Crystal record: RbGaBr6 (P1)

The starting structure is a calculated one from the Open Quantum Materials Database.

How was it computed?
The geometry is from r2SCAN (our DFT code, 500 eV cutoff). Single-point runs followed with the hybrid DD-r2SCANH (our DFT code).

Computing times, on virtual CPUs of a shared AMD EPYC server
Method | k-points | One run
r2SCAN (our DFT code) | 6×4×4 | 2 min on 1 CPU
r2SCAN (VASP) | 6×4×4 | not given
revTPSS (VASP) | 6×4×4 | not given
DD-r2SCANH (our DFT code) | 4×2×2 | 2.6 min on 1 CPU
One run is the wall time to compute the 8-atom cell from scratch, at fixed geometry with those k-points, plus any analysis of its bands, orbitals and charges, which differs between methods. One run of DD-r2SCANH (our DFT code) leaves out the run for its permittivity.

The formation energy's elemental references include the Br2 molecule. DD-r2SCANH is a dielectric-dependent global hybrid on r2SCAN, whose share of exact exchange is 1/ε∞. By the cell's electronic permittivity in r2SCAN, 1/ε∞ is 34.5%.

Where are the atoms?
{"space_group": "P1 (No. 1)", "abc_angstrom": [6.415, 6.831, 7.447], "angles": [93.12, 92.62, 104.43], "sites": [["Ga", "1a", 0.6838, 0.1437, 0.4584], ["Br", "1a", 0.0458, 0.1375, 0.4641], ["Br", "1a", 0.883, 0.5308, 0.1185], ["Br", "1a", 0.503, 0.936, 0.2117], ["Br", "1a", 0.0915, 0.5727, 0.8541], ["Br", "1a", 0.5489, 0.0408, 0.7328], ["Br", "1a", 0.6462, 0.4775, 0.423], ["Rb", "1a", 0.0504, 0.0682, 0.9775]]}

What is known of its stability?
At 0 K, r2SCAN finds no imaginary vibration at the zone centre, though PBEsol in our DFT code finds a vibration that is very soft or unstable.

What does the calculation predict?
Method | Band gap (eV) | Formation energy (eV/atom) | Volume per atom (Å³)
r2SCAN | 2.51 | −1.169 | 39.38
DD-r2SCANH | 5.01 | n/a | n/a

In r2SCAN the gap is nearly direct; the valence edge is mainly Br p; the conduction edge is mainly Br p. Local-orbital LDA in the program CP2K disagrees on the volume per atom, giving 33.88 Å³. mBEEF in the program VASP has no result, as its relaxation didn't settle in 14 steps. The hybrid HSE06 in our DFT code has no result, as its relaxation didn't settle in 14 steps.